Relaxed structures: GeSi2N4

One point defect at a time was put into GeSi2N4: N vacancy (site 2 of 8); N vacancy (site 5 of 8); N vacancy (site 6 of 8). The perfect cell has 28 atoms. Its lattice was held, and the atoms relaxed.

A neutral N vacancy (site 2 of 8) in GeSi2N4 (Pm), 28-atom cell, spin-polarized, relaxed in r2SCAN (VASP):
27
Lattice="0 -5.926 0 7.7716 0 0.0069 -3.8798 2.963 6.6998" pbc="T T T"
N 5.261 -2.952 0.191
N 5.261 -0.011 0.191
Si 5.193 -4.444 1.077
Si 5.314 -1.481 1.141
Ge 2.292 -1.481 1.529
Ge 2.684 -4.444 1.642
N -0.993 -1.481 2.037
N -1.215 -4.444 2.146
N 1.546 -3.026 2.089
N 1.546 0.063 2.089
N 3.995 -1.481 2.27
Ge -0.199 -2.995 2.665
Ge -0.199 0.032 2.665
Si 4.068 -1.481 4.022
Si 4.028 1.481 4.155
N -0.024 -2.969 4.488
N 4.875 -2.955 4.529
N -0.024 0.006 4.488
N 4.875 -0.007 4.529
N 2.448 -1.481 4.716
N 2.432 1.481 4.837
Si 1.574 -2.957 5.154
Si 1.574 -0.006 5.154
Si -1.438 -2.945 5.506
Si -1.438 -0.018 5.506
N -1.456 -1.481 6.409
N -1.458 1.481 6.4

A neutral N vacancy (site 2 of 8) in GeSi2N4 (Pm), 28-atom cell, spin-polarized, relaxed in PBEsol (VASP):
27
Lattice="0 -5.934 0 7.7866 0 0.0046 -3.8893 2.967 6.7126" pbc="T T T"
N 5.266 -2.956 0.179
N 5.266 -0.011 0.179
Si 5.197 -4.45 1.07
Si 5.319 -1.483 1.13
Ge 2.288 -1.483 1.541
Ge 2.687 -4.45 1.677
N -0.997 -1.483 2.033
N -1.222 -4.45 2.147
N 1.546 -3.029 2.116
N 1.546 0.062 2.116
N 3.998 -1.483 2.266
Ge -0.21 -2.998 2.672
Ge -0.21 0.031 2.672
Si 4.083 -1.483 4.022
Si 4.043 1.483 4.132
N -0.028 -2.973 4.495
N 4.895 -2.96 4.527
N -0.028 0.006 4.495
N 4.895 -0.007 4.527
N 2.46 -1.483 4.719
N 2.447 1.483 4.839
Si 1.58 -2.96 5.148
Si 1.58 -0.007 5.148
Si -1.438 -2.949 5.526
Si -1.438 -0.018 5.526
N -1.461 -1.483 6.445
N -1.466 1.483 6.423

A neutral N vacancy (site 5 of 8) in GeSi2N4 (Pm), 28-atom cell, spin-polarized, relaxed in r2SCAN (VASP):
27
Lattice="0 -5.926 0 7.7716 0 0.0069 -3.8798 2.963 6.6998" pbc="T T T"
N 5.302 -2.957 0.204
N 5.302 -0.006 0.204
Si 5.296 -4.444 1.135
Si 5.278 -1.481 1.15
Ge 2.291 -4.444 1.549
Ge 2.296 -1.481 1.566
N -1.091 -4.444 2.134
N 1.435 -2.967 2.094
N -1.086 -1.481 2.12
N 1.435 0.004 2.094
N 3.97 -4.444 2.248
N 3.971 -1.481 2.275
Ge -0.26 -2.96 2.732
Ge -0.26 -0.002 2.732
Si 4.095 -1.481 4.011
Si 4.131 1.481 3.977
N -0.004 -2.95 4.532
N 4.937 -2.96 4.494
N -0.004 -0.013 4.532
N 4.937 -0.003 4.494
N 2.489 -1.481 4.71
Si 1.635 -2.992 5.152
Si 1.635 0.029 5.152
Si -1.422 -2.961 5.519
Si -1.422 -0.002 5.519
N -1.453 -1.481 6.428
N -1.451 1.481 6.432

A neutral N vacancy (site 5 of 8) in GeSi2N4 (Pm), 28-atom cell, spin-polarized, relaxed in PBEsol (VASP):
27
Lattice="0 -5.934 0 7.7866 0 0.0046 -3.8893 2.967 6.7126" pbc="T T T"
N 5.31 -2.961 0.186
N 5.31 -0.006 0.186
Si 5.293 -4.45 1.125
Si 5.28 -1.483 1.135
Ge 2.287 -4.45 1.562
Ge 2.294 -1.483 1.581
N -1.103 -4.45 2.134
N 1.433 -2.971 2.117
N -1.097 -1.483 2.119
N 1.433 0.004 2.117
N 3.97 -4.45 2.255
N 3.977 -1.483 2.273
Ge -0.275 -2.965 2.737
Ge -0.275 -0.002 2.737
Si 4.116 -1.483 4.013
Si 4.127 1.483 3.993
N -0.001 -2.955 4.538
N 4.952 -2.966 4.506
N -0.001 -0.012 4.538
N 4.952 -0.001 4.506
N 2.503 -1.483 4.708
Si 1.651 -2.995 5.139
Si 1.651 0.028 5.139
Si -1.417 -2.965 5.538
Si -1.417 -0.002 5.538
N -1.45 -1.483 6.453
N -1.45 1.483 6.457

A neutral N vacancy (site 6 of 8) in GeSi2N4 (Pm), 28-atom cell, spin-polarized, relaxed in r2SCAN (VASP):
27
Lattice="0 -5.926 0 7.7716 0 0.0069 -3.8798 2.963 6.6998" pbc="T T T"
N 5.309 -2.963 0.219
N 5.306 0 0.199
Si 5.273 -4.452 1.157
Si 5.273 -1.474 1.157
Ge 2.244 -4.542 1.567
Ge 2.244 -1.384 1.567
N 1.426 -2.963 2.025
N -1.104 -4.459 2.161
N -1.104 -1.467 2.161
N 3.954 -4.446 2.276
N 3.954 -1.48 2.276
Ge -0.243 -2.963 2.714
Ge -0.148 0 2.687
Si 4.116 -1.48 4.005
Si 4.116 1.48 4.005
N 0.016 -2.963 4.521
N 4.925 -2.963 4.497
N 0.037 0 4.534
N 4.922 0 4.515
N 2.489 -1.476 4.701
N 2.489 1.476 4.701
Si 1.631 -2.963 5.155
Si 1.645 0 5.191
Si -1.409 -2.963 5.496
Si -1.419 0 5.514
N -1.433 -1.493 6.417
N -1.433 1.493 6.417

A neutral N vacancy (site 6 of 8) in GeSi2N4 (Pm), 28-atom cell, spin-polarized, relaxed in PBEsol (VASP):
27
Lattice="0 -5.934 0 7.7866 0 0.0046 -3.8893 2.967 6.7126" pbc="T T T"
N 5.313 -2.967 0.208
N 5.314 0 0.186
Si 5.273 -4.458 1.147
Si 5.273 -1.476 1.147
Ge 2.238 -4.544 1.585
Ge 2.238 -1.39 1.585
N 1.419 -2.967 2.041
N -1.116 -4.467 2.163
N -1.116 -1.467 2.163
N 3.955 -4.452 2.277
N 3.955 -1.482 2.277
Ge -0.26 -2.967 2.718
Ge -0.148 0 2.685
Si 4.133 -1.481 4.011
Si 4.133 1.481 4.011
N 0.012 -2.967 4.525
N 4.942 -2.967 4.511
N 0.035 0 4.534
N 4.938 0 4.528
N 2.497 -1.477 4.698
N 2.497 1.477 4.698
Si 1.635 -2.967 5.149
Si 1.65 0 5.187
Si -1.404 -2.967 5.519
Si -1.412 0 5.533
N -1.424 -1.494 6.446
N -1.424 1.494 6.446
